Ag2Sb2SeS5 (Cm)

This crystal was derived from AgNbSe3 (Cmcm) by replacing Nb by Sb, then replacing 83.3% of the Se by S in an ordered pattern.

How was it computed?
Structure relaxed by r2SCAN in our DFT code. Relaxed separately: PBEsol (our DFT code), the machine-learned potential MACE-MPA-0 and mBEEF (VASP).

Computing times, on virtual CPUs of a shared AMD EPYC server
Method | k-points | One run
r2SCAN (our DFT code) | 8×8×4 | 3.3 min on 1 CPU
PBEsol (our DFT code) | 8×8×4 | 2.1 min on 1 CPU
r2SCAN+D4+SOC (our DFT code) | 8×8×4 | 2.7 min on 4 CPUs
mBEEF (VASP) | 8×8×4 | not given
HSE06 (VASP) | 5×5×2 | not given
MACE-MPA-0 | n/a | under 1 s on 1 CPU
One run is the wall time to compute the 10-atom cell from scratch, at fixed geometry with those k-points, plus any analysis of its bands, orbitals and charges, which differs between methods.

A machine-learned potential finds that this structure, once disturbed, distorts and gains at least 37 meV per atom. Spin-orbit coupling is left out of the properties listed below, though the crystal holds Sb. The formation energy's elemental references include the S8 molecule. mBEEF is a meta-GGA that was fitted to molecules, solids and adsorption together. mBEEF typically makes a semiconductor's gap 0.5 eV too narrow.

Where are the atoms?
The crystal is monoclinic, Cm (No. 8), with a = 13.775 Å, b = 3.897 Å, c = 8.443 Å, β = 90.5°. Its sites are S 2a (0.8907, 0, 0.750), 2a (0.1076, 0, 0.252), 2a (0.3769, 0, 0.382), 2a (0.6205, 0, 0.624), 2a (0.6247, 0, 0.870); Se 2a (0.3747, 0, 0.117); Sb 2a (0.2638, 0, 0.748), 2a (0.7350, 0, 0.263); Ag 2a (0.0069, 0, 0.993), 2a (0.9993, 0, 0.501).

What is known of its stability?
At 0 K, r2SCAN finds it unstable, with imaginary vibration at the zone centre (down to 66i cm⁻¹).

What does the calculation predict?
Property | Method and value
Band gap (eV) | r2SCAN gives 0.00, PBEsol gives 0.00, mBEEF gives 0.19
Formation energy (eV/atom) | r2SCAN gives −0.071, PBEsol gives −0.070, MACE-MPA-0 gives −0.025, mBEEF gives 0.011
Volume per atom (Å³) | r2SCAN gives 22.66, PBEsol gives 21.41, MACE-MPA-0 gives 22.92, mBEEF gives 23.24

It has no band gap in r2SCAN.